Relaxed structures: HfTi3Si3Ge

In HfTi3Si3Ge, every Ti atom was replaced by V, Ni, Zr or W. Each began in the structure of HfTi3Si3Ge, and the atoms and the lattice relaxed within its symmetry.

HfZr3Si3Ge (Pm), held on the lattice of HfTi3Si3Ge, relaxed in PBE (VASP):
{"group": "Pm", "cell": {"a": 5.105, "b": 3.709, "c": 6.691, "beta": 90.5}, "sites": [["Ge", "1b", 0.8423, 0.5, 0.2061], ["Hf", "1b", 0.5726, 0.5, 0.5766], ["Si", "1a", 0.337, 0, 0.7915], ["Si", "1a", 0.5536, 0, 0.2964], ["Si", "1b", 0.0622, 0.5, 0.7074], ["Zr", "1a", 0.0737, 0, 0.4299], ["Zr", "1a", 0.8244, 0, 0.9201], ["Zr", "1b", 0.3283, 0.5, 0.0721]]}
